Hexagonal SmCrGe3 from first principles

The starting structure is Materials Project mp-13009.

Method
VASP relaxed the atoms and the lattice in PBE, with PBE PAW potentials (Cr_pv, Ge_d, Sm_3), a 520 eV cutoff, Gaussian smearing of 0.1 eV and 5×5×5 k-points along the computed cell's own vectors. The spins are collinear and spin–orbit coupling is left out, so no moment has an orbital part. An atom's moment is the part within a sphere round it, so the atoms' moments needn't add up to the cell's. In a test, such moments on V to Ni lay typically 0.2 to 0.4 μB from measured ordered moments. In a test, a search of spin orders like the one below ended with antiparallel spins for three in four known antiferromagnets, and with parallel ones for seven in eight ferromagnets.

Computing times, on virtual CPUs of a shared Intel Xeon server
Method | k-points | Work | Runs | Total CPU time
PBE (VASP) | 5×5×5 | 1 cell of 10 atoms, relaxed | 6 | 3.7 h
A total includes any relaxation, mostly from another method's geometry, and further runs for band edges, spin states, other properties or references, whose cells and meshes can differ.

The 4f electrons of Sm are frozen in the core, as in Sm³⁺, so no computed moment includes theirs. By Hund's rules the free ion has 0.71 μB, from spin and orbit together, and a crystal's field can lower that. The PBE formation energy is against the pure elements, each relaxed by the same method, and has no fitted corrections. In a test on known compounds, such values lay typically 0.05 eV per atom from measured enthalpies, and over 0.18 in one case of ten. It doesn't show whether the crystal is stable against other compounds.

Structure
The crystal is hexagonal (P63/mmc). Its 10-atom cell in fractional coordinates:
a, b, c = 6.129, 6.129, 5.704 Å; α, β, γ = 90°, 90°, 120°
Cr 0 0 0
Cr 0 0 0.5
Ge 0.3848 0.1924 0.75
Ge 0.1924 0.3848 0.25
Ge 0.1924 0.8076 0.25
Ge 0.8076 0.1924 0.75
Ge 0.8076 0.6152 0.75
Ge 0.6152 0.8076 0.25
Sm 0.3333 0.6667 0.75
Sm 0.6667 0.3333 0.25

Spin moments in μB, without the 4f electrons of Sm, in the same order of atoms:
PBE: 1.58 1.58 −0.04 −0.04 −0.04 −0.04 −0.04 −0.04 −0.07 −0.07

Results
Net spin moment of the 10-atom cell, without the 4f electrons of Sm: PBE gives 2.73 μB
Formation energy: PBE gives −0.378 eV/atom
Volume: PBE gives 18.55 Å³ per atom

In PBE the state given has parallel spins, and no gap or one of under 0.1 eV. Its spins started with sizes of 3 μB on Cr. The crystal was first relaxed from a start with parallel spins, and two other patterns of signs were then tried at that geometry. The first state is the one given. The nearest other had antiparallel spins that cancel, and lay 10 meV per atom of Cr above it. An order that wasn't tried may lie lower. The relaxation kept the symmetry of the atoms and their starting spins. Any distortions of under 0.02 Å were then averaged out.